Relaxed structures: C4H4O2

In C4H4O2, every O atom was replaced by S or Se. Each began in the structure of C4H4O2, and the atoms and the lattice relaxed within its symmetry.

C4H4O2 (P21), relaxed in r2SCAN+D3(BJ)-ATM (our DFT code):
{"group": "P2_1", "cell": {"a": 3.724, "b": 7.051, "c": 7.671, "beta": 101.72}, "sites": [["C", "2a", 0.0618, 0.2993, 0.915], ["C", "2a", 0.1679, 0.4523, 0.8122], ["C", "2a", 0.2582, 0.5805, 0.7261], ["C", "2a", 0.3644, 0.7265, 0.618], ["H", "2a", 0.0493, 0.852, 0.9732], ["H", "2a", 0.1445, 0.7119, 0.1699], ["H", "2a", 0.2972, 0.2092, 0.9681], ["H", "2a", 0.4173, 0.9967, 0.6007], ["O", "2a", 0.3355, 0.8988, 0.68], ["O", "2a", 0.4744, 0.695, 0.4802]]}

C4H4S2 (P21), relaxed in HSE06+D3 (VASP):
{"group": "P2_1", "cell": {"a": 4.314, "b": 8.768, "c": 8.186, "beta": 102.52}, "sites": [["C", "2a", 0.2019, 0.3209, 0.8997], ["C", "2a", 0.2403, 0.4601, 0.8126], ["C", "2a", 0.2706, 0.5732, 0.7332], ["C", "2a", 0.2993, 0.7008, 0.6332], ["H", "2a", 0.0082, 0.2546, 0.8235], ["H", "2a", 0.1469, 0.3428, 0.0214], ["H", "2a", 0.2645, 0.9618, 0.5938], ["H", "2a", 0.4173, 0.2516, 0.9189], ["S", "2a", 0.1741, 0.8688, 0.7071], ["S", "2a", 0.4348, 0.6875, 0.4615]]}

C4H4S2 (P21), relaxed in rVV10 (our DFT code):
{"group": "P2_1", "cell": {"a": 4.096, "b": 8.409, "c": 8.168, "beta": 102.0}, "sites": [["C", "2a", 0.2204, 0.3049, 0.9008], ["C", "2a", 0.2482, 0.4547, 0.8174], ["C", "2a", 0.2703, 0.5768, 0.7396], ["C", "2a", 0.2944, 0.7123, 0.6418], ["H", "2a", 0.0237, 0.2324, 0.8223], ["H", "2a", 0.1578, 0.3215, 0.024], ["H", "2a", 0.2673, 0.9884, 0.6069], ["H", "2a", 0.4552, 0.2372, 0.9188], ["S", "2a", 0.1636, 0.8895, 0.7211], ["S", "2a", 0.4318, 0.7043, 0.4633]]}

C4H4S2 (P21), relaxed in r2SCAN+D3(BJ) (our DFT code):
{"group": "P2_1", "cell": {"a": 4.077, "b": 8.457, "c": 8.255, "beta": 101.72}, "sites": [["C", "2a", 0.2224, 0.3073, 0.8946], ["C", "2a", 0.251, 0.4559, 0.8139], ["C", "2a", 0.2746, 0.5768, 0.7382], ["C", "2a", 0.3002, 0.7111, 0.6421], ["H", "2a", 0.034, 0.2345, 0.8146], ["H", "2a", 0.1502, 0.3223, 0.0138], ["H", "2a", 0.2697, 0.9831, 0.6077], ["H", "2a", 0.4596, 0.2428, 0.9154], ["S", "2a", 0.1752, 0.8856, 0.7221], ["S", "2a", 0.4341, 0.7027, 0.466]]}

C4H4S2 (P21), relaxed in r2SCAN+D3(BJ)-ATM (our DFT code):
{"group": "P2_1", "cell": {"a": 4.113, "b": 8.519, "c": 8.267, "beta": 101.8}, "sites": [["C", "2a", 0.2288, 0.3102, 0.896], ["C", "2a", 0.2528, 0.4568, 0.8129], ["C", "2a", 0.2732, 0.5762, 0.7359], ["C", "2a", 0.296, 0.7089, 0.6386], ["H", "2a", 0.0423, 0.2363, 0.8178], ["H", "2a", 0.1595, 0.3263, 0.0153], ["H", "2a", 0.2612, 0.9787, 0.6025], ["H", "2a", 0.4651, 0.2471, 0.9167], ["S", "2a", 0.1679, 0.8822, 0.7165], ["S", "2a", 0.4295, 0.6993, 0.4631]]}
